Tetragonal Hf4Fe2IrRh from first principles

Hf4Fe2IrRh was derived from Ti2FeIr (Fm-3m) by making a 1 + 1 superlattice of Ir and Rh (001) planes, then replacing Ti by Hf.

Structure relaxed by PBEsol in the program VASP. Also run on that structure: r2SCAN (GPAW). Relaxed separately: the machine-learned potential PET-OMat-S.

Computing times, on virtual CPUs of a shared Intel Xeon server
Method | k-points | One run
PBEsol (VASP) | 9×9×6 | not given
r2SCAN (GPAW) | 9×9×6 | 5 min on 8 CPUs
PET-OMat-S | n/a | under 1 s on 1 CPU
PBEsol+DMFT (w2dynamics) | 8×8×6 | not given
One run is the wall time to compute the 8-atom cell from scratch, at fixed geometry with those k-points, plus any analysis of its bands, orbitals and charges, which differs between methods. DMFT's k-points and times are for primitive cells, which can have fewer atoms, and one run covers its bands and all the iterations of its loop.

The density of states is a broadened average over interpolated bands, and can be 20% or more from the value at the Fermi level itself. Bulk Hf4Fe2IrRh was computed with parallel spins. At its relaxed geometry under PBEsol, the lower of two antiparallel starts ends within 15 meV per magnetic atom, so the true order is left open.

The crystal is tetragonal (P4/mmm). Its primitive cell in extended XYZ format, in Å:
8
Lattice="4.4978 0 0 0 4.4978 0 0 0 6.3393" pbc="T T T"
Hf 2.249 0 1.58
Hf 0 2.249 4.759
Hf 0 2.249 1.58
Hf 2.249 0 4.759
Fe 0 0 0
Fe 2.249 2.249 3.17
Rh 2.249 2.249 0
Ir 0 0 3.17

Property | Method and value
Formation energy (eV/atom) | PBEsol gives −0.626, PET-OMat-S gives −0.621
Spin moment per atom (μB) | PBEsol gives 0.22, r2SCAN gives 0.25
Volume per atom (Å³) | PBEsol gives 16.03, PET-OMat-S gives 16.70
Bulk modulus (GPa) | PET-OMat-S gives 172
Density of states at E_F (states/eV per atom) | PBEsol gives 0.61, r2SCAN gives 0.42

It has no band gap in PBEsol. Dynamical mean-field theory (PBEsol+DMFT in w2dynamics; U = 6.6 eV and J = 0.82 eV on Fe d; U = 4.5 eV and J = 0.67 eV on Rh d) describes the paramagnet at 600 K. Such results depend on U and J. The paramagnet is a metal whose quasiparticles are damped, so its mass enhancement is rough. It has a mass enhancement of 1.9 and unscreened d moments of up to 0.9 μB.

At 0 K, PET-OMat-S finds no imaginary vibration in a supercell of 64 atoms.